Relaxed structures: Sr2CuO3

In Sr2CuO3, one Cu atom in 5 was replaced by P or Pd. All runs used one cell of 30 atoms, in which the atoms and the lattice relaxed.

Sr2CuO3 (Immm), relaxed in PBEsol:
{"group": "Immm", "cell": {"a": 3.487, "b": 3.911, "c": 12.48}, "sites": [["Cu", "2a", 0, 0, 0], ["O", "2d", 0, 0.5, 0], ["O", "4i", 0, 0, 0.1545], ["Sr", "4i", 0, 0, 0.3532]]}

P substituting for Cu in Sr2CuO3 (Immm), 1 in 5, relaxed in PBEsol:
30
Lattice="7.0641 3.9298 0 5.2941 -1.958 -6.2362 -5.2941 1.958 -6.2362" pbc="T T T"
Sr 1.813 1.985 -10.607
Sr 5.284 1.961 -10.621
O 6.927 3.922 -10.501
O -1.789 1.992 -8.197
O 8.786 1.953 -8.205
Sr 3.505 -0.018 -8.063
O 5.252 1.881 -8.123
O 1.743 2.035 -8.122
Sr 3.579 3.94 -8.08
Sr 7.061 3.919 -8.049
O 5.689 -0.556 -6.241
O 1.758 -0.086 -6.241
Cu 1.757 1.921 -6.241
Cu 8.883 1.941 -6.241
Cu -1.738 1.998 -6.241
Cu 5.249 2.001 -6.241
P 11.992 1.971 -6.241
O -1.716 3.916 -6.241
O 5.328 4.035 -6.241
O 2.07 4.431 -6.241
Sr 3.505 -0.018 -4.419
O 5.252 1.881 -4.359
O 1.743 2.035 -4.36
Sr 3.579 3.94 -4.402
Sr 7.061 3.919 -4.433
O -1.789 1.992 -4.285
O 8.786 1.953 -4.277
O 6.927 3.922 -1.98
Sr 1.813 1.985 -1.875
Sr 5.284 1.961 -1.861

P substituting for Cu in Sr2CuO3 (Immm), 1 in 5, relaxed in r2SCAN:
30
Lattice="7.1219 3.9445 0 5.3385 -1.9673 -6.3041 -5.3385 1.9673 -6.3041" pbc="T T T"
Sr 1.823 1.988 -10.715
Sr 5.324 1.973 -10.73
O 6.974 3.938 -10.584
O -1.808 2.007 -8.28
O 8.856 1.955 -8.283
Sr 3.529 -0.025 -8.154
O 5.29 1.881 -8.199
O 1.757 2.048 -8.197
Sr 3.61 3.958 -8.172
Sr 7.114 3.938 -8.128
O 5.787 -0.612 -6.309
O 1.774 -0.101 -6.309
Cu 1.771 1.923 -6.309
Cu 8.934 1.942 -6.309
Cu -1.763 2.014 -6.309
Cu 5.286 2.012 -6.309
P 12.113 1.976 -6.309
O -1.729 3.937 -6.309
O 5.366 4.064 -6.309
O 2.131 4.494 -6.309
Sr 3.529 -0.025 -4.463
Sr 7.114 3.938 -4.49
O 5.29 1.881 -4.419
O 1.757 2.048 -4.421
Sr 3.61 3.958 -4.445
O -1.808 2.007 -4.337
O 8.856 1.955 -4.335
O 6.974 3.938 -2.034
Sr 1.823 1.988 -1.903
Sr 5.324 1.973 -1.888

Pd substituting for Cu in Sr2CuO3 (Immm), 1 in 5, relaxed in PBEsol:
{"group": "C2/m", "cell": {"a": 11.184, "b": 12.53, "c": 8.007, "beta": 130.19}, "sites": [["Cu", "4i", 0.0948, 0.5, 0.3945], ["Cu", "4i", 0.1987, 0, 0.8002], ["O", "2c", 0, 0, 0.5], ["O", "4g", 0, 0.1627, 0], ["O", "4i", 0.1036, 0.5, 0.9028], ["O", "4i", 0.2054, 0, 0.308], ["O", "8j", 0.0964, 0.3455, 0.396], ["O", "8j", 0.2, 0.1534, 0.7998], ["Pd", "2a", 0, 0, 0], ["Sr", "4g", 0, 0.3544, 0], ["Sr", "8j", 0.1001, 0.1466, 0.3999], ["Sr", "8j", 0.2007, 0.3524, 0.8003]]}

Pd substituting for Cu in Sr2CuO3 (Immm), 1 in 5, relaxed in r2SCAN:
{"group": "C2/m", "cell": {"a": 11.255, "b": 12.643, "c": 8.056, "beta": 130.26}, "sites": [["Cu", "4i", 0.0945, 0.5, 0.3939], ["Cu", "4i", 0.1989, 0, 0.8002], ["O", "2c", 0, 0, 0.5], ["O", "4g", 0, 0.1626, 0], ["O", "4i", 0.1037, 0.5, 0.903], ["O", "4i", 0.206, 0, 0.3087], ["O", "8j", 0.0963, 0.3459, 0.3959], ["O", "8j", 0.2, 0.1528, 0.7998], ["Pd", "2a", 0, 0, 0], ["Sr", "4g", 0, 0.3545, 0], ["Sr", "8j", 0.1001, 0.1466, 0.3999], ["Sr", "8j", 0.2008, 0.3524, 0.8002]]}
